Si5Sn (Cmmm)

Si5Sn was derived from Ni5Sn (Cmmm) by replacing Ni by Si.

Structure relaxed by PBEsol in the program VASP. Relaxed separately: the machine-learned potential MACE-MPA-0.

Computing times, on virtual CPUs of a shared Intel Xeon server
Method | k-points | One run
PBEsol (VASP) | 12×12×11 | not given
r2SCAN (GPAW) | 12×12×11 | 12 min on 4 CPUs
OFR2 (VASP) | 12×12×11 | not given
RPA@r2SCAN (VASP) | n/a | not given
MACE-MPA-0 | n/a | under 1 s on 1 CPU
One run is the wall time to compute the 6-atom cell from scratch, at fixed geometry with those k-points, plus any analysis of its bands, orbitals and charges, which differs between methods. The RPA's time for a cell covers about twenty starts of its program, on the primitive cell and several k-meshes, which count as one run.

The cell's proportions changed by 48% as it relaxed. A machine-learned potential finds that this structure, once disturbed, distorts and gains at least 172 meV per atom. The density of states is a broadened average over interpolated bands, and can be 20% or more from the value at the Fermi level itself.

The crystal is orthorhombic (Cmmm). Its primitive cell in POSCAR format:
Si5Sn
1.0
2.3541 -4.6167 0
2.3541 4.6167 0
0 0 4.6334
Si Sn
5 1
Direct
0 0 0
0.7065 0.2935 0
0.2935 0.7065 0
0.8153 0.1847 0.5
0.1847 0.8153 0.5
0.5 0.5 0.5

Property | Method and value
Formation energy (eV/atom) | PBEsol gives 0.417, MACE-MPA-0 gives 0.499
Volume per atom (Å³) | PBEsol gives 16.79, MACE-MPA-0 gives 18.08
Density of states at E_F (states/eV per atom) | PBEsol gives 0.47
Highest phonon at Γ (cm⁻¹) | PBEsol gives 338, MACE-MPA-0 gives 318

It has no band gap in PBEsol, and the states at the Fermi level are mainly Si p.

At 0 K, PBEsol finds it unstable, with imaginary vibration at the zone centre (down to 73i cm⁻¹). In PBEsol it is unstable against its elements. The RPA's numerical error is about 5 meV per atom in a crystal with a clear gap and 15 in one without, or at times three times that, so it doesn't resolve smaller differences. In RPA@r2SCAN (VASP), at the PBEsol geometry and so with some strain energy, this crystal's formation energy from the elements is 0.665 eV/atom.